Relaxed structures: HfTi2Nb2N5

One point defect at a time was put into HfTi2Nb2N5: N vacancy (next to 2 Hf, 1 Nb and 3 Ti); Hf-on-Nb antisite. The perfect cell has 30 atoms. Its lattice was held, and the atoms relaxed.

HfTi2Nb2N5 (C2/m), relaxed in PBEsol (VASP):
{"group": "C2/m", "cell": {"a": 10.156, "b": 3.062, "c": 7.547, "beta": 119.27}, "sites": [["Hf", "2c", 0, 0, 0.5], ["N", "2a", 0, 0, 0], ["N", "4i", 0.1047, 0.5, 0.3994], ["N", "4i", 0.2017, 0, 0.791], ["Nb", "4i", 0.1081, 0.5, 0.9082], ["Ti", "4i", 0.1955, 0, 0.296]]}

A neutral N vacancy (next to 2 Hf, 1 Nb and 3 Ti) in HfTi2Nb2N5 (C2/m), 30-atom cell, relaxed in PBEsol (VASP):
29
Lattice="5.078 -4.5925 0.0011 5.078 4.5925 0.0011 -3.6916 0 6.5825" pbc="T T T"
N 5.059 -1.533 0.037
N 0.027 0 0.009
N 5.059 1.533 0.037
Nb 3.637 -3.1 0.618
Nb 3.653 0 0.579
Nb 3.637 3.1 0.618
N 2.275 -1.515 1.348
N 2.275 1.515 1.348
N 7.273 0 1.393
Ti 6.038 -1.618 1.906
Ti 6.038 1.618 1.906
Ti 0.875 0 1.974
N 4.663 -3.049 2.638
N 4.663 3.049 2.638
Hf 3.208 -1.557 3.311
Hf 8.309 0 3.27
Hf 3.208 1.557 3.311
N 1.782 -3.06 3.931
N 1.802 0 3.948
N 1.782 3.06 3.931
Ti 0.5 -1.513 4.646
Ti 0.5 1.513 4.646
Ti 5.634 0 4.724
N 4.227 -1.508 5.199
N -0.908 0 5.219
N 4.227 1.508 5.199
Nb 2.794 -3.024 5.951
Nb 2.806 0 5.979
Nb 2.794 3.024 5.951

A neutral Hf-on-Nb antisite in HfTi2Nb2N5 (C2/m), 30-atom cell, relaxed in PBEsol (VASP):
30
Lattice="5.078 -4.5925 0.0011 5.078 4.5925 0.0011 -3.6916 0 6.5825" pbc="T T T"
N 10.137 0 0.016
Nb 3.713 -2.997 0.62
Nb 3.619 0 0.622
Nb 3.713 2.997 0.62
N 7.36 0 1.334
N 2.239 -1.529 1.378
N 2.239 1.529 1.378
Ti 5.947 -1.553 1.965
Ti 0.885 0 1.978
Ti 5.947 1.553 1.965
N 4.671 -3.075 2.649
N 4.664 0 2.627
N 4.671 3.075 2.649
Hf 3.241 -1.544 3.276
Hf 8.298 0 3.281
Hf 3.241 1.544 3.276
N 1.799 -3.063 3.95
N 1.806 0 3.939
N 1.799 3.063 3.95
Ti 0.47 -1.572 4.628
Ti 5.58 0 4.624
Ti 0.47 1.572 4.628
N 4.187 -1.522 5.232
N -0.845 0 5.202
N 4.187 1.522 5.232
Nb 2.821 -3.105 5.978
Hf 2.777 0 5.957
Nb 2.821 3.105 5.978
N 1.407 -1.515 6.565
N 1.407 1.515 6.565
